Trigonal ZnHg3S2Te2 from first principles

ZnHg3S2Te2 was modelled from Cd2STe (P3m1; itself made from CdTe by substitution) by replacing Cd by Zn, then replacing 75% of the Zn by Hg in an ordered pattern. Its cell repeats the parent's along one axis only, so it is a superlattice, whose gap and energy can be far from those of a well-mixed alloy.

How was it computed?
GPAW relaxed the cell in PBEsol, with GPAW's PBE PAW data sets, plane waves to 500 eV, Gaussian smearing of 0.02 eV. A copy was also relaxed with the machine-learned potential SevenNet-0.

Computing times, on virtual CPUs of a shared server
Method | k-points | One run
PBEsol (GPAW) | 7×7×2 | 2.2 min on 2 CPUs
SevenNet-0 | n/a | under 1 s on 1 CPU
One run is the wall time to compute the 8-atom cell from scratch, at fixed geometry with those k-points, plus any analysis of its bands, orbitals and charges, which differs between methods.

The formation energy's elemental references include the S8 molecule.

Where are the atoms?
data_ZnHg3S2Te2
_symmetry_space_group_name_H-M 'P3m1'
_symmetry_Int_Tables_number 156
_cell_length_a 4.295
_cell_length_b 4.295
_cell_length_c 14.128
_cell_angle_alpha 90
_cell_angle_beta 90
_cell_angle_gamma 120
loop_
_atom_site_label
_atom_site_fract_x
_atom_site_fract_y
_atom_site_fract_z
S1 0.6667 0.3333 0.4246
S2 0.6667 0.3333 0.9427
Hg1 0.3333 0.6667 0
Hg2 0.3333 0.6667 0.4808
Zn1 0.6667 0.3333 0.2604
Hg3 0.6667 0.3333 0.7647
Te1 0.3333 0.6667 0.1981
Te2 0.3333 0.6667 0.6787

Zn has 1 S at 2.32 and 3 Te at 2.63 Å.

What is known of its stability?
At 0 K, SevenNet-0 finds no imaginary vibration in a supercell of 32 atoms.

What does the calculation predict?
Property | Method and value
Formation energy (eV/atom) | PBEsol gives −0.246, SevenNet-0 gives −0.240
Volume per atom (Å³) | PBEsol gives 28.21, SevenNet-0 gives 30.14
Bulk modulus (GPa) | SevenNet-0 gives 40

It has no band gap in PBEsol.